Crystal record: Tb4Ni13B4 (Cmmm)

The starting structure is that of Y4Ni13C4 (Cmmm), with Y replaced by Tb, and C replaced by B.

Method
VASP relaxed the atoms and the lattice in PBE, with PBE PAW potentials (B, Ni_pv, Tb_3), a 520 eV cutoff, Gaussian smearing of 0.1 eV and 3×3×7 k-points along the computed cell's own vectors. The spins are collinear and spin–orbit coupling is left out, so no moment has an orbital part. An atom's moment is the part within a sphere round it, so the atoms' moments needn't add up to the cell's.

Computing times, on virtual CPUs of a shared server
Method | k-points | Work | Runs | Total CPU time
PBE (VASP) | 3×3×7 | 1 cell of 21 atoms, relaxed | 4 | 3.9 h
A total includes any relaxation, mostly from another method's geometry, and further runs for band edges, spin states, other properties or references, whose cells and meshes can differ.

The 4f electrons of Tb are frozen in the core, as in Tb³⁺, so no computed moment includes theirs. By Hund's rules the free ion has 9 μB, from spin and orbit together, and a crystal's field can lower that. The PBE formation energy is against the pure elements, each relaxed by the same method, and has no fitted corrections. In a test on known compounds, such values lay typically 0.05 eV per atom from measured enthalpies, and over 0.18 in one case of ten. It doesn't show whether the crystal is stable against other compounds.

Results
Property | Method and value
Net spin moment of the 21-atom cell, without the 4f electrons of Tb | PBE gives 0.00 μB
Formation energy | PBE gives −0.384 eV/atom
Volume | PBE gives 13.45 Å³ per atom

In PBE the state given has no atom with a moment of 0.1 μB or more, and no gap or one of under 0.1 eV. Its spins started with sizes of 1.5 μB on Ni. The crystal was first relaxed from a start with parallel spins, and two other patterns of signs were then tried at that geometry. Both ended with much the same moments as the first. An order that wasn't tried may lie lower. The relaxation kept the symmetry of the atoms and their starting spins. Any distortions of under 0.02 Å were then averaged out.

Structure
The crystal is orthorhombic, Cmmm (No. 65), with a = 11.965 Å, b = 12.141 Å, c = 3.890 Å. These and the sites are of the conventional cell, and the computed one has 21 atoms.

Element | Site | Position | Spin moment in PBE, without the 4f electrons of Tb (μB)
B | 4i | 0, 0.4352, 0 | 0.00
B | 4e | 1/4, 1/4, 0 | 0.00
Ni | 4f | 1/4, 1/4, 1/2 | 0.00
Ni | 2a | 0, 0, 0 | 0.00
Ni | 8p | 0.1056, 0.3152, 0 | 0.00
Ni | 8p | 0.1809, 0.1052, 0 | 0.00
Ni | 4h | 0.1222, 0, 1/2 | 0.00
Tb | 4j | 0, 0.1904, 1/2 | 0.00
Tb | 4h | 0.3481, 0, 1/2 | 0.00